Relaxed structures: SrMg2SnSi

Films of SrMg2SnSi with (100) faces were cut to different thicknesses. Each has the bulk's composition, and bare surfaces. The in-plane lattice was held at the bulk's, and all atoms relaxed.

SrMg2SnSi (I4mm), relaxed in r2SCAN+D3(BJ)-ATM+SOC (our DFT code):
{"group": "I4mm", "cell": {"a": 4.605, "c": 11.737}, "sites": [["Mg", "4b", 0, 0.5, 0.2595], ["Si", "2a", 0, 0, 0.3847], ["Sn", "2a", 0, 0, 0.6119], ["Sr", "2a", 0, 0, 0.0017]]}

SrMg2SnSi (I4mm), relaxed in LDA (SIESTA):
{"group": "I4mm", "cell": {"a": 4.538, "c": 11.695}, "sites": [["Mg", "4b", 0, 0.5, 0.2599], ["Si", "2a", 0, 0, 0.3858], ["Sn", "2a", 0, 0, 0.6107], ["Sr", "2a", 0, 0, 0.0008]]}

The (100) surface of SrMg2SnSi (I4mm), 4.6 Å film, relaxed in r2SCAN (our DFT code):
10
Lattice="11.7929 0 0 0 4.6298 0 0 0 15.2891" pbc="T T F"
Mg 2.818 0 6.406
Mg 9.163 0 6.539
Sn 1.294 2.315 6.595
Sr 5.96 2.315 6.658
Si 10.45 2.315 6.887
Si 4.554 0 8.402
Sr 0.064 0 8.631
Sn 7.19 0 8.694
Mg 3.267 2.315 8.75
Mg 8.714 2.315 8.883

The (100) surface of SrMg2SnSi (I4mm), 4.6 Å film, relaxed in PBEsol (our DFT code):
10
Lattice="11.7784 0 0 0 4.5842 0 0 0 15.2891" pbc="T T F"
Mg 2.85 0 6.363
Mg 9.117 0 6.546
Sn 1.286 2.292 6.566
Sr 5.96 2.292 6.694
Si 10.435 2.292 6.895
Si 4.546 0 8.394
Sr 0.071 0 8.595
Sn 7.175 0 8.723
Mg 3.228 2.292 8.744
Mg 8.74 2.292 8.926

The (100) surface of SrMg2SnSi (I4mm), 4.6 Å film, relaxed in r2SCAN+D3(BJ)-ATM+SOC (our DFT code):
10
Lattice="11.736 0 0 0 4.606 0 0 0 15.2891" pbc="T T F"
Mg 2.814 0 6.397
Mg 9.111 0 6.534
Sn 1.286 2.303 6.588
Sr 5.934 2.303 6.649
Si 10.396 2.303 6.882
Si 4.528 0 8.407
Sr 0.066 0 8.64
Sn 7.154 0 8.701
Mg 3.243 2.303 8.755
Mg 8.682 2.303 8.892

The (100) surface of SrMg2SnSi (I4mm), 4.6 Å film, relaxed in LDA (SIESTA):
10
Lattice="11.6963 0 0 0 4.5374 0 0 0 15.2891" pbc="T T F"
Mg 2.88 0 6.369
Sn 1.292 2.269 6.494
Mg 8.996 0 6.571
Sr 5.924 2.269 6.801
Si 10.35 2.269 6.839
Si 4.502 0 8.45
Sr 0.076 0 8.488
Mg 3.148 2.269 8.718
Sn 7.14 0 8.795
Mg 8.728 2.269 8.92

The (100) surface of SrMg2SnSi (I4mm), 6.9 Å film, relaxed in r2SCAN (our DFT code):
15
Lattice="11.7929 0 0 0 4.6298 0 0 0 17.5782" pbc="T T F"
Sn 1.266 2.315 6.329
Mg 9.25 0 6.367
Mg 2.882 0 6.492
Si 10.491 2.315 6.552
Sr 5.853 2.315 6.741
Sr 0.002 0 8.789
Si 4.489 0 8.789
Sn 7.281 0 8.789
Mg 2.864 2.315 8.789
Mg 9.04 2.315 8.789
Sr 5.853 2.315 10.837
Si 10.491 2.315 11.027
Mg 2.882 0 11.086
Mg 9.25 0 11.211
Sn 1.266 2.315 11.249

The (100) surface of SrMg2SnSi (I4mm), 6.9 Å film, relaxed in PBEsol (our DFT code):
15
Lattice="11.7784 0 0 0 4.5842 0 0 0 17.5782" pbc="T T F"
Sn 1.264 2.292 6.309
Mg 9.217 0 6.384
Mg 2.896 0 6.516
Si 10.493 2.292 6.56
Sr 5.836 2.292 6.781
Si 4.487 0 8.789
Sn 7.278 0 8.789
Sr 11.775 0 8.789
Mg 2.836 2.292 8.789
Mg 9.045 2.292 8.789
Sr 5.836 2.292 10.798
Si 10.493 2.292 11.018
Mg 2.896 0 11.062
Mg 9.217 0 11.194
Sn 1.264 2.292 11.269

The (100) surface of SrMg2SnSi (I4mm), 6.9 Å film, relaxed in r2SCAN+D3(BJ)-ATM+SOC (our DFT code):
15
Lattice="11.736 0 0 0 4.606 0 0 0 17.5782" pbc="T T F"
Sn 1.262 2.303 6.34
Mg 9.192 0 6.372
Mg 2.878 0 6.493
Si 10.436 2.303 6.557
Sr 5.83 2.303 6.733
Sr 0.001 0 8.789
Si 4.47 0 8.789
Sn 7.242 0 8.789
Mg 2.856 2.303 8.789
Mg 8.994 2.303 8.789
Sr 5.83 2.303 10.845
Si 10.436 2.303 11.021
Mg 2.878 0 11.085
Mg 9.192 0 11.206
Sn 1.262 2.303 11.238

The (100) surface of SrMg2SnSi (I4mm), 6.9 Å film, relaxed in LDA (SIESTA):
15
Lattice="11.6963 0 0 0 4.5374 0 0 0 17.5782" pbc="T T F"
Sn 1.266 2.269 6.322
Mg 9.129 0 6.423
Mg 2.903 0 6.5
Si 10.417 2.269 6.55
Sr 5.785 2.269 6.814
Sr 0.016 0 8.789
Si 4.429 0 8.789
Sn 7.227 0 8.789
Mg 2.798 2.269 8.789
Mg 9.007 2.269 8.789
Sr 5.785 2.269 10.764
Si 10.417 2.269 11.028
Mg 2.903 0 11.079
Mg 9.129 0 11.156
Sn 1.266 2.269 11.257

The (100) surface of SrMg2SnSi (I4mm), 9.2 Å film, relaxed in r2SCAN (our DFT code):
20
Lattice="11.7929 0 0 0 4.6298 0 0 0 19.8673" pbc="T T F"
Mg 9.28 0 6.375
Sn 1.273 2.315 6.38
Mg 2.799 0 6.482
Sr 5.874 2.315 6.722
Si 10.47 2.315 6.663
Si 4.512 0 8.597
Sn 7.289 0 8.611
Sr 0.007 0 8.827
Mg 2.962 2.315 8.757
Mg 9.009 2.315 8.878
Mg 3.112 0 10.99
Sr 5.903 2.315 11.04
Mg 8.858 0 11.11
Sn 1.393 2.315 11.257
Si 10.408 2.315 11.27
Sr 11.771 0 13.145
Si 4.574 0 13.205
Mg 8.695 2.315 13.385
Sn 7.169 0 13.487
Mg 3.383 2.315 13.492

The (100) surface of SrMg2SnSi (I4mm), 9.2 Å film, relaxed in PBEsol (our DFT code):
20
Lattice="11.7784 0 0 0 4.5842 0 0 0 19.8673" pbc="T T F"
Mg 9.248 0 6.413
Sn 1.262 2.292 6.358
Mg 2.815 0 6.503
Si 10.466 2.292 6.702
Sr 5.868 2.292 6.779
Si 4.52 0 8.605
Sn 7.275 0 8.641
Mg 2.954 2.292 8.746
Sr 0.002 0 8.831
Mg 8.999 2.292 8.907
Mg 3.11 0 10.96
Sr 5.891 2.292 11.036
Mg 8.844 0 11.121
Sn 1.386 2.292 11.227
Si 10.409 2.292 11.263
Sr 11.757 0 13.088
Si 4.577 0 13.166
Mg 8.704 2.292 13.364
Sn 7.151 0 13.51
Mg 3.359 2.292 13.455

The (100) surface of SrMg2SnSi (I4mm), 9.2 Å film, relaxed in r2SCAN+D3(BJ)-ATM+SOC (our DFT code):
20
Lattice="11.736 0 0 0 4.606 0 0 0 19.8673" pbc="T T F"
Mg 9.219 0 6.386
Sn 1.267 2.303 6.396
Mg 2.797 0 6.485
Sr 5.854 2.303 6.716
Si 10.415 2.303 6.674
Si 4.494 0 8.607
Sn 7.249 0 8.625
Sr 0.005 0 8.83
Mg 2.952 2.303 8.76
Mg 8.963 2.303 8.884
Mg 3.095 0 10.983
Sr 5.873 2.303 11.037
Mg 8.82 0 11.107
Sn 1.381 2.303 11.243
Si 10.362 2.303 11.261
Si 4.547 0 13.193
Sr 11.722 0 13.151
Mg 8.665 2.303 13.383
Sn 7.135 0 13.471
Mg 3.351 2.303 13.482

The (100) surface of SrMg2SnSi (I4mm), 9.2 Å film, relaxed in LDA (SIESTA):
20
Lattice="11.6963 0 0 0 4.5374 0 0 0 19.8673" pbc="T T F"
Sn 1.266 2.269 6.369
Mg 2.813 0 6.514
Mg 9.155 0 6.462
Si 10.391 2.269 6.703
Sr 5.826 2.269 6.849
Si 4.477 0 8.62
Sn 7.22 0 8.67
Sr 0.012 0 8.817
Mg 2.929 2.269 8.754
Mg 8.946 2.269 8.908
Mg 3.098 0 10.96
Sr 5.86 2.269 11.05
Mg 8.777 0 11.113
Sn 1.372 2.269 11.197
Si 10.325 2.269 11.247
Sr 11.674 0 13.018
Si 4.543 0 13.164
Mg 3.307 2.269 13.406
Mg 8.662 2.269 13.353
Sn 7.114 0 13.499
